Tetragonal Ta4VGe3 from first principles

The starting structure is a calculated one from the Alexandria database (agm006094824).

Method
The geometry is from r2SCAN (our DFT code, 500 eV cutoff) under symmetry constraints. Single-point runs followed with the hybrid HSE06 (our DFT code). Values from PBEsol (our DFT code) follow a separate relaxation.

Computing times, on virtual CPUs of a shared AMD EPYC server
Method | k-points | One run
r2SCAN (our DFT code) | 7×7×7 | 2 min on 2 CPUs
r2SCAN (VASP) | 7×7×7 | not given
PBEsol (our DFT code) | 7×7×7 | 90 s on 1 CPU
r2SCAN+SOC (our DFT code) | 7×7×7 | 1.9 min on 4 CPUs
HSE06 (our DFT code) | 7×7×7 | 64 s on 16 CPUs
HISS (our DFT code) | 7×7×7 | 72 s on 16 CPUs
One run is the wall time to compute the 16-atom cell from scratch, at fixed geometry with those k-points, plus any analysis of its bands, orbitals and charges, which differs between methods.

HSE06 tends to make a metal's bands too wide and its moments too large, so a GGA is often nearer to measurement. The density of states is a broadened average over interpolated bands, and can be 20% or more from the value at the Fermi level itself.

Structure
The crystal is tetragonal (I4/mcm). Its primitive cell in fractional coordinates:
a, b, c = 7.54, 7.54, 7.54 Å; α, β, γ = 96.33°, 96.33°, 141.23°
V 0.25 0.75 0.5
V 0.75 0.25 0.5
Ge 0.75 0.75 0
Ge 0.25 0.25 0
Ge 0.1595 0.6595 0.8191
Ge 0.8405 0.3405 0.1809
Ge 0.6595 0.8405 0.5
Ge 0.3405 0.1595 0.5
Ta 0.723 0.5779 0.3009
Ta 0.277 0.4221 0.6991
Ta 0.5779 0.277 0.8549
Ta 0.4221 0.723 0.1451
Ta 0.777 0.0779 0.8549
Ta 0.223 0.9221 0.1451
Ta 0.9221 0.777 0.6991
Ta 0.0779 0.223 0.3009

Properties
Formation energy (eV/atom): r2SCAN gives −0.414, PBEsol gives −0.436
Volume per atom (Å³): r2SCAN gives 15.83, PBEsol gives 15.59
Bulk modulus (GPa): PBEsol gives 211
Density of states within 0.4 eV of E_F (states/eV per atom): r2SCAN gives 0.51, HSE06 gives 0.38, PBEsol gives 0.55
Shear modulus (GPa): PBEsol gives 111
Debye temperature from elasticity (K): PBEsol gives 385

It has no band gap in r2SCAN, and the states at the Fermi level are mainly Ta d and V d. It has none in HSE06 or HISS either.

Stability
At 0 K, PBEsol finds no imaginary vibration at the zone centre.